Relaxed structures: In2GeSiO7

In In2GeSiO7, every In atom was replaced by Sc or Ga. Each began in the structure of In2GeSiO7, and the atoms and the lattice relaxed within its symmetry.

Ga2GeSiO7 (Cm), relaxed in PBEsol (VASP):
{"group": "Cm", "cell": {"a": 6.397, "b": 8.082, "c": 4.936, "beta": 107.89}, "sites": [["Ga", "4b", 0.4707, 0.1929, 0.0284], ["Ge", "2a", 0.2527, 0, 0.4118], ["O", "2a", 0.0622, 0.5, 0.3144], ["O", "2a", 0.408, 0, 0.7813], ["O", "2a", 0.4798, 0.5, 0.4189], ["O", "4b", 0.2326, 0.1844, 0.2002], ["O", "4b", 0.2958, 0.3332, 0.7644], ["Si", "2a", 0.2992, 0.5, 0.5876]]}

Sc2GeSiO7 (Cm), held on the lattice of In2GeSiO7, relaxed in PBEsol (VASP):
{"group": "Cm", "cell": {"a": 6.599, "b": 8.771, "c": 4.849, "beta": 101.99}, "sites": [["Ge", "2a", 0.2349, 0, 0.4036], ["O", "2a", 0.0927, 0.5, 0.2944], ["O", "2a", 0.3987, 0, 0.7426], ["O", "2a", 0.4892, 0.5, 0.4858], ["O", "4b", 0.2388, 0.1671, 0.2005], ["O", "4b", 0.2671, 0.3448, 0.7898], ["Sc", "4b", 0, 0.3101, 0.9993], ["Si", "2a", 0.2726, 0.5, 0.5942]]}
